Co5Rh (Pmm2)

Co5Rh was modelled from Ru5Rh (Pmm2; itself made from Ru by substitution) by replacing Ru by Co.

How was it computed?
We optimised the atoms and lattice with plane-wave PBE in our DFT code, keeping the symmetry. For comparison we relaxed it with the machine-learned potential MACE-MPA-0.

Computing times, on virtual CPUs of a shared Intel Xeon (Granite Rapids) server
Method | k-points | One run
PBE (our DFT code) | 11×2×6 | 2.3 min on 6 CPUs
r2SCAN (our DFT code) | 11×2×6 | 1.9 min on 8 CPUs
MACE-MPA-0 | n/a | under 1 s on 1 CPU
One run is the wall time to compute the 12-atom cell from scratch, at fixed geometry with those k-points, plus any analysis of its bands, orbitals and charges, which differs between methods.

The spins were started parallel, and another order may lie lower.

What does the calculation predict?
Property | Method and value
Formation energy (eV/atom) | PBE gives 0.030, MACE-MPA-0 gives 0.029
Spin moment per atom (μB) | PBE gives 1.50
Volume per atom (Å³) | PBE gives 11.57, MACE-MPA-0 gives 11.61
Bulk modulus (GPa) | PBE gives 211, MACE-MPA-0 gives 207

It has no band gap in PBE, and the states at the Fermi level are mainly Co d. Local-orbital PBE in the program CP2K has no result, as it didn't converge within the allowed steps.

What is known of its stability?
At 0 K, PBE finds no imaginary vibration at the zone centre. In PBE it is unstable against its elements.

Where are the atoms?
The crystal is orthorhombic (Pmm2). Its primitive cell in JSON:
{"lattice_angstrom": [[2.5731, 0.0, 0.0], [0.0, 12.2762, 0.0], [0.0, 0.0, 4.3938]], "species": ["Co", "Co", "Co", "Co", "Co", "Co", "Co", "Co", "Co", "Co", "Rh", "Rh"], "fractional": [[0.0, 0.6602, 0.6654], [0.0, 0.0, 0.6598], [0.0, 0.3398, 0.6654], [0.5, 0.5, 0.8346], [0.5, 0.663, 0.1732], [0.0, 0.8313, 0.3315], [0.5, 0.0, 0.1753], [0.0, 0.1687, 0.3315], [0.5, 0.337, 0.1732], [0.0, 0.5, 0.3306], [0.5, 0.8308, 0.8298], [0.5, 0.1692, 0.8298]]}